Relaxed structures: Li2NiO6I

One point defect at a time was put into Li2NiO6I: Li vacancy (6-fold site); Ni vacancy; Li-on-I antisite. The perfect cell has 40 atoms. Its lattice was held, and the atoms relaxed.

Li2NiO6I (R3), spin-polarized, relaxed in PBEsol (doubtful):
{"group": "R3", "cell": {"a": 5.008, "c": 13.101}, "sites": [["I", "3a", 0, 0, 0.2961], ["Li", "3a", 0, 0, 0.0028], ["Li", "3a", 0, 0, 0.5096], ["Ni", "3a", 0, 0, 0.7945], ["O", "9b", 0.0126, 0.3781, 0.5545], ["O", "9b", 0.0143, 0.6358, 0.0531]]}

A neutral Li vacancy (6-fold site) in Li2NiO6I (R3), 40-atom cell, spin-polarized, relaxed in r2SCAN:
{"group": "R3", "cell": {"a": 9.997, "c": 13.136}, "sites": [["I", "3a", 0, 0, 0.297], ["I", "9b", 0.1688, 0.8296, 0.6297], ["Li", "3a", 0, 0, 0.5108], ["Li", "9b", 0.1668, 0.8314, 0.3355], ["Li", "9b", 0.1668, 0.3373, 0.8427], ["Ni", "3a", 0, 0, 0.796], ["Ni", "9b", 0.1658, 0.3334, 0.1277], ["O", "9b", 0.0195, 0.3526, 0.2253], ["O", "9b", 0.0219, 0.8517, 0.2232], ["O", "9b", 0.0222, 0.1709, 0.7196], ["O", "9b", 0.0259, 0.675, 0.7146], ["O", "9b", 0.1466, 0.6696, 0.2201], ["O", "9b", 0.1496, 0.4714, 0.7252], ["O", "9b", 0.1569, 0.013, 0.3864], ["O", "9b", 0.1639, 0.1484, 0.8824]]}

A neutral Li vacancy (6-fold site) in Li2NiO6I (R3), 40-atom cell, spin-polarized, relaxed in PBEsol:
{"group": "R3", "cell": {"a": 10.016, "c": 13.101}, "sites": [["I", "3a", 0, 0, 0.2962], ["I", "9b", 0.1696, 0.8295, 0.629], ["Li", "3a", 0, 0, 0.5123], ["Li", "9b", 0.1668, 0.3363, 0.8416], ["Li", "9b", 0.1677, 0.8317, 0.3371], ["Ni", "3a", 0, 0, 0.7953], ["Ni", "9b", 0.1659, 0.3335, 0.1281], ["O", "9b", 0.0229, 0.3489, 0.2227], ["O", "9b", 0.0229, 0.8493, 0.2223], ["O", "9b", 0.0236, 0.6697, 0.7181], ["O", "9b", 0.0253, 0.174, 0.721], ["O", "9b", 0.1482, 0.6726, 0.2223], ["O", "9b", 0.1491, 0.4754, 0.7217], ["O", "9b", 0.1589, 0.0147, 0.3879], ["O", "9b", 0.1639, 0.148, 0.8803]]}

A neutral Ni vacancy in Li2NiO6I (R3), 40-atom cell, spin-polarized, relaxed in r2SCAN:
{"group": "R3", "cell": {"a": 9.997, "c": 13.136}, "sites": [["I", "3a", 0, 0, 0.2961], ["I", "9b", 0.1618, 0.3343, 0.6301], ["Li", "3a", 0, 0, 0.5216], ["Li", "3a", 0, 0, 0.974], ["Li", "9b", 0.0315, 0.5172, 0.5066], ["Li", "9b", 0.1692, 0.8249, 0.3465], ["Ni", "9b", 0.0022, 0.5039, 0.7961], ["O", "9b", 0.0093, 0.1858, 0.0458], ["O", "9b", 0.0182, 0.847, 0.2226], ["O", "9b", 0.0207, 0.3457, 0.2154], ["O", "9b", 0.0274, 0.679, 0.7282], ["O", "9b", 0.0329, 0.1833, 0.7145], ["O", "9b", 0.1511, 0.6758, 0.2241], ["O", "9b", 0.1608, 0.0192, 0.3875], ["O", "9b", 0.1736, 0.1375, 0.8883]]}

A neutral Ni vacancy in Li2NiO6I (R3), 40-atom cell, spin-polarized, relaxed in PBEsol:
{"group": "R3", "cell": {"a": 10.016, "c": 13.101}, "sites": [["I", "3a", 0, 0, 0.2954], ["I", "9b", 0.1615, 0.3343, 0.6298], ["Li", "3a", 0, 0, 0.5193], ["Li", "3a", 0, 0, 0.9735], ["Li", "9b", 0.0302, 0.5169, 0.508], ["Li", "9b", 0.1697, 0.8256, 0.3452], ["Ni", "9b", 0.0017, 0.504, 0.7959], ["O", "9b", 0.0109, 0.1859, 0.0451], ["O", "9b", 0.018, 0.8443, 0.2225], ["O", "9b", 0.0212, 0.3427, 0.2166], ["O", "9b", 0.0268, 0.6792, 0.7288], ["O", "9b", 0.0331, 0.1824, 0.7157], ["O", "9b", 0.153, 0.677, 0.2242], ["O", "9b", 0.1614, 0.0193, 0.389], ["O", "9b", 0.173, 0.136, 0.8863]]}

A neutral Li-on-I antisite in Li2NiO6I (R3), 40-atom cell, spin-polarized, relaxed in r2SCAN:
{"group": "R3", "cell": {"a": 9.997, "c": 13.136}, "sites": [["I", "9b", 0.0002, 0.5018, 0.2982], ["Li", "3a", 0, 0, 0.0029], ["Li", "3a", 0, 0, 0.2934], ["Li", "3a", 0, 0, 0.4932], ["Li", "9b", 0.0107, 0.4942, 0.0053], ["Li", "9b", 0.1641, 0.3341, 0.845], ["Ni", "3a", 0, 0, 0.795], ["Ni", "9b", 0.1656, 0.8317, 0.132], ["O", "9b", 0.0087, 0.8249, 0.5493], ["O", "9b", 0.01, 0.667, 0.7083], ["O", "9b", 0.0175, 0.3467, 0.2291], ["O", "9b", 0.0254, 0.1782, 0.7211], ["O", "9b", 0.0324, 0.8446, 0.2112], ["O", "9b", 0.1618, 0.4764, 0.7237], ["O", "9b", 0.1653, 0.147, 0.8882], ["O", "9b", 0.1792, 0.0314, 0.395]]}

A neutral Li-on-I antisite in Li2NiO6I (R3), 40-atom cell, spin-polarized, relaxed in PBEsol:
{"group": "R3", "cell": {"a": 10.016, "c": 13.101}, "sites": [["I", "9b", 0.0037, 0.5033, 0.298], ["Li", "3a", 0, 0, 0.012], ["Li", "3a", 0, 0, 0.2844], ["Li", "3a", 0, 0, 0.4866], ["Li", "9b", 0.022, 0.5041, 0.0037], ["Li", "9b", 0.1713, 0.3444, 0.8518], ["Ni", "3a", 0, 0, 0.7979], ["Ni", "9b", 0.1664, 0.8314, 0.1292], ["O", "9b", 0.006, 0.8246, 0.5491], ["O", "9b", 0.0126, 0.6684, 0.7097], ["O", "9b", 0.0182, 0.1703, 0.7243], ["O", "9b", 0.021, 0.3479, 0.2292], ["O", "9b", 0.0402, 0.8522, 0.2084], ["O", "9b", 0.1575, 0.4713, 0.7252], ["O", "9b", 0.1593, 0.1467, 0.8892], ["O", "9b", 0.1786, 0.038, 0.3898]]}
